Crystal record: Li5CdAg6Sn4 (Fmm2)

This crystal was derived from Li3Ag3Sn2 (Pmm2; itself made from Ag3Sn by substitution) by replacing 16.7% of the Li by Cd in an ordered pattern.

We optimised the atoms and lattice with plane-wave PBE in VASP, keeping the symmetry. For comparison we relaxed it with the machine-learned potential PET-MAD-S 1.6.

Computing times, on virtual CPUs of a shared server
Method | k-points | One run
PBE (VASP) | 5×5×5 | 3.8 min on 6 CPUs
PET-MAD-S 1.6 | n/a | under 1 s on 1 CPU
One run is the wall time to compute the 16-atom cell from scratch, at fixed geometry with those k-points, plus any analysis of its bands, orbitals and charges, which differs between methods.

The density of states is a broadened average over interpolated bands, and can be 20% or more from the value at the Fermi level itself.

The crystal is orthorhombic, Fmm2 (No. 42), with a = 9.501 Å, b = 12.145 Å, c = 10.485 Å. Its sites are Cd 4a (0, 0, 0.5831); Li 4a (0, 0, 0.0828), 8c (0, 0.1267, 0.3352), 8c (0, 0.3688, 0.3311); Ag 8b (1/4, 1/4, 0.4126), 16e (0.244, 0.1245, 0.1722); Sn 8c (0, 0.2473, 0.0824), 8d (0.257, 0, 0.4113).

Property | PBE | PET-MAD-S 1.6
Formation energy (eV/atom) | −0.221 | −0.185
Volume per atom (Å³) | 18.90 | 18.59
Bulk modulus (GPa) | n/a | 54
Density of states within 0.4 eV of E_F (states/eV per atom) | 0.28 | n/a

It has no band gap in PBE.

At 0 K, PET-MAD-S 1.6 finds no imaginary vibration at the zone centre. Its PBE energy of mixing from Li3Ag3Sn2 and Cd3Ag3Sn2 in the Pmm2 structure is −16 meV/atom.